Relaxed structures: NaRhO2

Biaxial strain was applied to NaRhO2 in the (0001) plane. Positive strain is tensile. The atoms and the rest of the lattice relaxed, so that the only stress is the imposed one.

NaRhO2 (R-3m), relaxed in revPBE (Quantum ESPRESSO):
{"group": "R-3m", "cell": {"a": 3.181, "c": 15.764}, "sites": [["Na", "3a", 0, 0, 0], ["O", "6c", 0, 0, 0.2317], ["Rh", "3b", 0, 0, 0.5]]}

NaRhO2 (R-3m), relaxed in WC (SIESTA):
{"group": "R-3m", "cell": {"a": 3.133, "c": 15.328}, "sites": [["Na", "3a", 0, 0, 0], ["O", "6c", 0, 0, 0.2323], ["Rh", "3b", 0, 0, 0.5]]}

NaRhO2 (R-3m), -1.5% biaxial strain in the (0001) plane, relaxed in PBEsol (VASP):
{"group": "R-3m", "cell": {"a": 3.075, "c": 15.448}, "sites": [["Na", "3a", 0, 0, 0], ["O", "6c", 0, 0, 0.2331], ["Rh", "3b", 0, 0, 0.5]]}

NaRhO2 (R-3m), -1.5% biaxial strain in the (0001) plane, relaxed in revPBE (Quantum ESPRESSO):
{"group": "R-3m", "cell": {"a": 3.133, "c": 15.958}, "sites": [["Na", "3a", 0, 0, 0], ["O", "6c", 0, 0, 0.2326], ["Rh", "3b", 0, 0, 0.5]]}

NaRhO2 (R-3m), -1.5% biaxial strain in the (0001) plane, relaxed in WC (SIESTA):
{"group": "R-3m", "cell": {"a": 3.086, "c": 15.534}, "sites": [["Na", "3a", 0, 0, 0], ["O", "6c", 0, 0, 0.2333], ["Rh", "3b", 0, 0, 0.5]]}

NaRhO2 (R-3m), -3% biaxial strain in the (0001) plane, relaxed in PBEsol (VASP):
{"group": "R-3m", "cell": {"a": 3.028, "c": 15.68}, "sites": [["Na", "3a", 0, 0, 0], ["O", "6c", 0, 0, 0.234], ["Rh", "3b", 0, 0, 0.5]]}

NaRhO2 (R-3m), -3% biaxial strain in the (0001) plane, relaxed in revPBE (Quantum ESPRESSO):
{"group": "R-3m", "cell": {"a": 3.085, "c": 16.165}, "sites": [["Na", "3a", 0, 0, 0], ["O", "6c", 0, 0, 0.2335], ["Rh", "3b", 0, 0, 0.5]]}

NaRhO2 (R-3m), -3% biaxial strain in the (0001) plane, relaxed in WC (SIESTA):
{"group": "R-3m", "cell": {"a": 3.039, "c": 15.759}, "sites": [["Na", "3a", 0, 0, 0], ["O", "6c", 0, 0, 0.2343], ["Rh", "3b", 0, 0, 0.5]]}

NaRhO2 (R-3m), -4.5% biaxial strain in the (0001) plane, relaxed in PBEsol (VASP):
{"group": "R-3m", "cell": {"a": 2.981, "c": 15.924}, "sites": [["Na", "3a", 0, 0, 0], ["O", "6c", 0, 0, 0.235], ["Rh", "3b", 0, 0, 0.5]]}

NaRhO2 (R-3m), -4.5% biaxial strain in the (0001) plane, relaxed in revPBE (Quantum ESPRESSO):
{"group": "R-3m", "cell": {"a": 3.038, "c": 16.385}, "sites": [["Na", "3a", 0, 0, 0], ["O", "6c", 0, 0, 0.2343], ["Rh", "3b", 0, 0, 0.5]]}

NaRhO2 (R-3m), -4.5% biaxial strain in the (0001) plane, relaxed in WC (SIESTA):
{"group": "R-3m", "cell": {"a": 2.992, "c": 15.999}, "sites": [["Na", "3a", 0, 0, 0], ["O", "6c", 0, 0, 0.2352], ["Rh", "3b", 0, 0, 0.5]]}

NaRhO2 (R-3m), -4.5% biaxial strain in the (0001) plane, other dimensions held, relaxed in PBEsol (VASP):
{"group": "R-3m", "cell": {"a": 2.981, "c": 15.23}, "sites": [["Na", "3a", 0, 0, 0], ["O", "6c", 0, 0, 0.2364], ["Rh", "3b", 0, 0, 0.5]]}

NaRhO2 (R-3m), -4.5% biaxial strain in the (0001) plane, other dimensions held, relaxed in revPBE (Quantum ESPRESSO):
{"group": "R-3m", "cell": {"a": 3.038, "c": 15.763}, "sites": [["Na", "3a", 0, 0, 0], ["O", "6c", 0, 0, 0.2356], ["Rh", "3b", 0, 0, 0.5]]}

NaRhO2 (R-3m), -4.5% biaxial strain in the (0001) plane, other dimensions held, relaxed in WC (SIESTA):
{"group": "R-3m", "cell": {"a": 2.992, "c": 15.328}, "sites": [["Na", "3a", 0, 0, 0], ["O", "6c", 0, 0, 0.2367], ["Rh", "3b", 0, 0, 0.5]]}
